Relaxed structures from a DFT study of Re on Ti's site in TiO2 (I41/amd)

They can include metastable forms and reference structures, such as a clean host or a free molecule. Learned potentials proposed many of the starting structures, and made any amorphous part.

A periodic cell (O48ReTi23, charge -1, net moment 4 μB), relaxed in HSE06:
72
Lattice="0 0 9.58 -7.5551 7.5551 0 -9.4438 -1.8888 4.79" pbc="T T T"
Ti -3.784 2.832 1.186
Ti -7.546 6.595 1.223
O -5.682 2.836 1.616
O -9.45 6.611 1.626
O -7.551 2.835 3.191
O -3.792 2.827 3.171
O -11.332 6.6 3.181
O -7.559 6.596 3.186
Ti -5.665 -0.952 3.599
Ti -5.658 2.829 3.602
Ti -9.429 2.851 3.57
Ti -9.444 6.603 3.597
O -9.434 0.943 3.981
O -5.656 0.934 4.004
O -1.906 0.928 4.017
O -13.208 4.714 4.016
O -9.443 4.72 4.01
O -5.666 4.709 4.022
O -9.444 -0.994 5.591
O -5.652 -0.957 5.569
O -13.241 2.837 5.573
O -5.635 2.825 5.571
O -9.455 2.882 5.592
O -9.424 6.605 5.576
Re -9.448 0.943 5.991
Ti -5.648 0.943 5.987
Ti -1.888 0.931 5.992
Ti -13.223 4.721 5.997
Ti -9.439 4.726 6.017
Ti -5.67 4.719 6.001
O -11.393 0.937 6.37
O -7.5 0.947 6.376
O -3.738 0.933 6.389
O -15.102 4.72 6.422
O -11.337 4.732 6.419
O -7.544 4.708 6.42
O -5.6 0.933 7.946
O -9.507 0.948 7.998
O -1.868 0.928 7.965
O -13.216 4.711 7.975
O -9.443 4.71 7.972
O -5.65 4.71 7.975
Ti -11.339 0.936 8.415
Ti -7.524 0.917 8.394
Ti -3.778 0.926 8.382
Ti -15.102 4.714 8.406
Ti -11.335 4.714 8.388
Ti -7.544 4.688 8.402
O -7.548 -1.003 8.834
O -11.357 2.84 8.815
O -3.754 2.833 8.803
O -7.545 2.869 8.829
O -11.312 6.597 8.807
O -7.542 6.608 8.809
O -11.317 0.941 10.363
O -7.551 0.933 10.392
O -3.805 0.93 10.356
O -15.101 4.691 10.39
O -11.33 4.718 10.375
O -7.56 4.727 10.383
Ti -7.543 -0.947 10.778
Ti -11.341 2.842 10.784
Ti -7.541 2.825 10.772
Ti -11.328 6.612 10.784
O -9.426 -0.965 11.202
O -5.657 -0.961 11.2
O -13.211 2.823 11.202
O -9.441 2.841 11.204
O -7.539 -0.964 12.765
O -11.328 2.835 12.758
Ti -9.439 -0.993 13.156
Ti -13.214 2.829 13.179

A periodic cell (O48ReTi23, charge +2, atomic moments summing to 1 μB), relaxed in r2SCAN:
72
Lattice="0 0 9.58 -7.5551 7.5551 0 -9.4438 -1.8888 4.79" pbc="T T T"
Ti -3.865 2.838 1.187
Ti -7.547 6.554 1.233
O -5.672 2.831 1.592
O -9.441 6.629 1.607
O -3.728 2.827 3.138
O -7.541 2.806 3.184
O -11.329 6.598 3.186
O -7.55 6.579 3.189
Ti -9.44 2.945 3.534
Ti -5.657 -0.953 3.601
Ti -5.652 2.821 3.607
Ti -9.448 6.644 3.58
O -9.436 0.94 4.023
O -5.627 0.938 3.994
O -1.873 0.944 4.004
O -13.212 4.714 4.003
O -9.435 4.734 4.006
O -5.641 4.701 4.004
O -9.434 -0.96 5.583
O -5.705 -0.943 5.585
O -13.191 2.822 5.586
O -9.445 2.84 5.582
O -5.696 2.817 5.579
O -9.447 6.621 5.589
Re -9.451 0.936 5.916
Ti -5.593 0.93 5.979
Ti -1.871 0.94 5.995
Ti -13.222 4.717 5.988
Ti -5.673 4.707 5.995
Ti -9.455 4.774 6.025
O -11.239 0.937 6.318
O -7.65 0.942 6.327
O -3.778 0.949 6.38
O -15.11 4.706 6.398
O -11.335 4.734 6.396
O -7.559 4.711 6.398
O -5.709 0.932 7.932
O -9.443 0.938 7.976
O -1.896 0.949 7.973
O -13.219 4.709 7.977
O -9.443 4.727 7.978
O -5.664 4.71 7.978
Ti -3.787 0.946 8.391
Ti -15.096 4.693 8.385
Ti -11.343 4.736 8.385
Ti -7.546 4.676 8.374
Ti -7.561 0.912 8.459
Ti -11.324 0.961 8.466
O -7.55 -0.968 8.794
O -11.323 2.842 8.793
O -7.56 2.819 8.793
O -3.802 2.825 8.782
O -11.344 6.617 8.791
O -7.553 6.585 8.792
O -7.577 0.932 10.372
O -11.327 0.951 10.373
O -3.762 0.954 10.367
O -15.117 4.706 10.38
O -11.34 4.734 10.379
O -7.557 4.706 10.377
Ti -7.521 -0.988 10.78
Ti -7.579 2.828 10.779
Ti -11.366 2.872 10.78
Ti -11.328 6.62 10.781
O -9.442 -0.963 11.182
O -5.665 -0.932 11.186
O -13.223 2.829 11.186
O -9.447 2.864 11.178
O -7.555 -0.949 12.768
O -11.323 2.812 12.766
Ti -9.435 -1.066 13.117
Ti -13.222 2.83 13.178
